BaPtGa (P63/mmc)

This crystal was derived from SrPtGa (P63/mmc) by replacing Sr by Ba.

We optimised the atoms and lattice with plane-wave r2SCAN in our DFT code, keeping the symmetry. For comparison we relaxed it with PBEsol (our DFT code).

Computing times, on virtual CPUs of a shared AMD EPYC server
Method | k-points | One run
r2SCAN (our DFT code) | 10×10×4 | 45 s on 1 CPU
PBEsol (our DFT code) | 10×10×4 | 28 s on 1 CPU
MS2 (GPAW) | 10×10×4 | not given
HSE06 (our DFT code) | 8×8×3 | 33 s on 4 CPUs
One run is the wall time to compute the 6-atom cell from scratch, at fixed geometry with those k-points, plus any analysis of its bands, orbitals and charges, which differs between methods.

The plasma energy is the unscreened one, from the bands' slopes on the Fermi surface, which was sampled on a fine grid of its own, and not on the k-mesh. It is not the plasmon's energy, which is shifted by transitions between bands. Among metals that have been measured, Drude fits to optical data mostly come within 10% of such values for simple and noble metals. They are up to about 40% lower for transition metals and their compounds, and lower still for strongly correlated ones. The mean over directions is a root mean square, and can be far from the value in any one direction: here the values in the basal plane and along c differ by a factor of up to 1.5. Spin-orbit coupling can matter with Pt: in tests on metals with 5d elements, it lowered the plasma energy by 5% typically and 17% at most. The resistivity is only the part that phonons cause in a perfect, ordered crystal, by the Boltzmann equation with harmonic phonons and no thermal expansion. In tests, half of 74 compounds measured 1.1 to 2 times r2SCAN's value, or 1.2 to 2.1 times PBEsol's, in part from their defects. A quarter measured more, carbides often several times as much, and a few about a third less than was computed. Spin-orbit coupling is left out, and can matter with Pt: in tests with Ta, W, Re, Ir and Pt, leaving it out put the resistivity 4 to 36% low. The mean over directions is the inverse of the mean conductivity, and is near a polycrystal's value.

data_BaPtGa
_symmetry_space_group_name_H-M 'P63/mmc'
_symmetry_Int_Tables_number 194
_cell_length_a 4.369
_cell_length_b 4.369
_cell_length_c 9.711
_cell_angle_alpha 90
_cell_angle_beta 90
_cell_angle_gamma 120
loop_
_atom_site_label
_atom_site_fract_x
_atom_site_fract_y
_atom_site_fract_z
Ga1 0.6667 0.3333 0.25
Ba1 0 0 0
Pt1 0.3333 0.6667 0.25

At 0 K, r2SCAN finds no imaginary vibration in a supercell of 192 atoms.

Property | r2SCAN | PBEsol
Formation energy (eV/atom) | −0.839 | −0.727
Volume per atom (Å³) | 26.76 | 25.62
Resistivity from phonons at 300 K (mean over directions), in μΩ cm | 42.4 | 32.0
Drude plasma energy (mean over directions), in eV | 4.45 | 4.55

It has no band gap in r2SCAN. It has none in HSE06 either. VdW-DF2 in the program VASP disagrees on the volume per atom, giving 29.51 Å³.